Crystal record: YScAuGa (P-43m)

This crystal was modelled from LuScAuGa (F-43m; itself made from Sc2AuAg by substitution) by replacing Lu by Y, then rearranging the Ga and Au atoms into a pattern of space group P-43m.

Method
Structure relaxed by PBEsol in the program VASP. Relaxed separately: the machine-learned potential PET-OMAD-S.

Computing times, on virtual CPUs of a shared server
Method | k-points | One run
PBEsol (VASP) | 4×4×4 | 2.6 min on 2 CPUs
TPSS (VASP) | 4×4×4 | 4.4 min on 4 CPUs
PET-OMAD-S | n/a | under 1 s on 1 CPU
One run is the wall time to compute the 16-atom cell from scratch, at fixed geometry with those k-points, plus any analysis of its bands, orbitals and charges, which differs between methods.

Structure
Cubic, P-43m (No. 215), with a = 6.895 Å
Sc 4e (0.246, 0.246, 0.246)
Ga 3c (0, 1/2, 1/2), 1b (1/2, 1/2, 1/2)
Au 1a (0, 0, 0), 3d (0, 0, 1/2)
Y 4e (0.253, 0.253, 0.747)

Properties
Property | PBEsol | PET-OMAD-S
Formation energy (eV/atom) | −0.720 | −0.718
Volume per atom (Å³) | 20.48 | 20.44
Bulk modulus (GPa) | n/a | 83

It has no band gap in PBEsol.

Stability
At 0 K, PET-OMAD-S finds a vibration that is very soft or unstable.